Relaxed structures: Pd7Ag

One point defect at a time was put into Pd7Ag: Ag-on-Pd antisite (next to 12 Pd); Pd vacancy (next to 2 Ag and 10 Pd); Ag vacancy. The perfect cell has 32 atoms. Its lattice was held, and the atoms relaxed.

A neutral Ag-on-Pd antisite (next to 12 Pd) in Pd7Ag (Fm-3m), 32-atom cell, relaxed in r2SCAN (VASP):
{"group": "Pm-3m", "cell": {"a": 7.872}, "sites": [["Ag", "1a", 0, 0, 0], ["Ag", "1b", 0.5, 0.5, 0.5], ["Ag", "3d", 0, 0, 0.5], ["Pd", "3c", 0, 0.5, 0.5], ["Pd", "12i", 0, 0.2513, 0.2513], ["Pd", "12j", 0.2501, 0.2501, 0.5]]}

A neutral Ag-on-Pd antisite (next to 12 Pd) in Pd7Ag (Fm-3m), 32-atom cell, relaxed in PBEsol (VASP):
{"group": "Pm-3m", "cell": {"a": 7.79}, "sites": [["Ag", "1a", 0, 0, 0], ["Ag", "1b", 0.5, 0.5, 0.5], ["Ag", "3d", 0, 0, 0.5], ["Pd", "3c", 0, 0.5, 0.5], ["Pd", "12i", 0, 0.2512, 0.2512], ["Pd", "12j", 0.2501, 0.2501, 0.5]]}

A neutral Pd vacancy (next to 2 Ag and 10 Pd) in Pd7Ag (Fm-3m), 32-atom cell, relaxed in r2SCAN (VASP):
{"group": "Cmmm", "cell": {"a": 11.132, "b": 11.132, "c": 7.872}, "sites": [["Ag", "4g", 0.2432, 0.5, 0], ["Ag", "4j", 0, 0.2497, 0.5], ["Pd", "2a", 0, 0, 0], ["Pd", "2c", 0, 0.5, 0.5], ["Pd", "2d", 0, 0, 0.5], ["Pd", "4e", 0.25, 0.25, 0], ["Pd", "4f", 0.25, 0.25, 0.5], ["Pd", "4h", 0.2489, 0.5, 0.5], ["Pd", "4i", 0, 0.2546, 0], ["Pd", "16r", 0.1226, 0.3766, 0.2482], ["Pd", "16r", 0.1259, 0.1255, 0.2481]]}

A neutral Pd vacancy (next to 2 Ag and 10 Pd) in Pd7Ag (Fm-3m), 32-atom cell, relaxed in PBEsol (VASP):
{"group": "Cmmm", "cell": {"a": 11.017, "b": 11.017, "c": 7.79}, "sites": [["Ag", "4g", 0.2433, 0.5, 0], ["Ag", "4j", 0, 0.2496, 0.5], ["Pd", "2a", 0, 0, 0], ["Pd", "2c", 0, 0.5, 0.5], ["Pd", "2d", 0, 0, 0.5], ["Pd", "4e", 0.25, 0.25, 0], ["Pd", "4f", 0.25, 0.25, 0.5], ["Pd", "4h", 0.2491, 0.5, 0.5], ["Pd", "4i", 0, 0.2545, 0], ["Pd", "16r", 0.1228, 0.3764, 0.2484], ["Pd", "16r", 0.1258, 0.1254, 0.2481]]}

A neutral Ag vacancy in Pd7Ag (Fm-3m), 32-atom cell, relaxed in r2SCAN (VASP):
{"group": "Pm-3m", "cell": {"a": 7.872}, "sites": [["Ag", "3d", 0, 0, 0.5], ["Pd", "1a", 0, 0, 0], ["Pd", "3c", 0, 0.5, 0.5], ["Pd", "12i", 0, 0.2512, 0.2512], ["Pd", "12j", 0.2552, 0.2552, 0.5]]}

A neutral Ag vacancy in Pd7Ag (Fm-3m), 32-atom cell, relaxed in PBEsol (VASP):
{"group": "Pm-3m", "cell": {"a": 7.79}, "sites": [["Ag", "3d", 0, 0, 0.5], ["Pd", "1a", 0, 0, 0], ["Pd", "3c", 0, 0.5, 0.5], ["Pd", "12i", 0, 0.2512, 0.2512], ["Pd", "12j", 0.2551, 0.2551, 0.5]]}
